Relaxed structures: Cu2CoSnSe4

Biaxial strain was applied to Cu2CoSnSe4 in the (110) plane. Positive strain is tensile. The atoms and the rest of the lattice relaxed, so that the only stress is the imposed one.

Cu2CoSnSe4 (I-42m), spin-polarized, relaxed in PBEsol (GPAW):
{"group": "I-42m", "cell": {"a": 5.632, "c": 11.034}, "sites": [["Co", "2a", 0, 0, 0], ["Cu", "4d", 0, 0.5, 0.25], ["Se", "8i", 0.2259, 0.2259, 0.1328], ["Sn", "2b", 0, 0, 0.5]]}

Cu2CoSnSe4 (I-42m), -1.2% biaxial strain in the (110) plane, spin-polarized, relaxed in PBEsol (GPAW):
{"group": "Fmm2", "cell": {"a": 7.87, "b": 8.065, "c": 10.901}, "sites": [["Co", "4a", 0, 0, 0.0002], ["Cu", "8b", 0.25, 0.25, 0.2516], ["Se", "8c", 0, 0.2246, 0.1316], ["Se", "8d", 0.2268, 0, 0.8655], ["Sn", "4a", 0, 0, 0.5024]]}

Cu2CoSnSe4 (I-42m), +1.2% biaxial strain in the (110) plane, spin-polarized, relaxed in PBEsol (GPAW):
{"group": "Fmm2", "cell": {"a": 7.868, "b": 8.061, "c": 11.166}, "sites": [["Co", "4a", 0, 0, 0.9997], ["Cu", "8b", 0.25, 0.25, 0.2485], ["Se", "8c", 0, 0.225, 0.8688], ["Se", "8d", 0.227, 0, 0.1339], ["Sn", "4a", 0, 0, 0.4979]]}

Cu2CoSnSe4 (I-42m), +2.4% biaxial strain in the (110) plane, spin-polarized, relaxed in PBEsol (GPAW):
{"group": "Fmm2", "cell": {"a": 7.773, "b": 8.156, "c": 11.299}, "sites": [["Co", "4a", 0, 0, 0.9994], ["Cu", "8b", 0.25, 0.25, 0.2472], ["Se", "8c", 0, 0.224, 0.8702], ["Se", "8d", 0.2278, 0, 0.1348], ["Sn", "4a", 0, 0, 0.4962]]}

Cu2CoSnSe4 (I-42m), +2.4% biaxial strain in the (110) plane, other dimensions held, spin-polarized, relaxed in PBEsol (GPAW):
{"group": "Fmm2", "cell": {"a": 7.965, "b": 8.156, "c": 11.299}, "sites": [["Co", "4a", 0, 0, 0.9997], ["Cu", "8b", 0.25, 0.25, 0.2487], ["Se", "8c", 0, 0.2254, 0.8689], ["Se", "8d", 0.2271, 0, 0.1335], ["Sn", "4a", 0, 0, 0.4982]]}
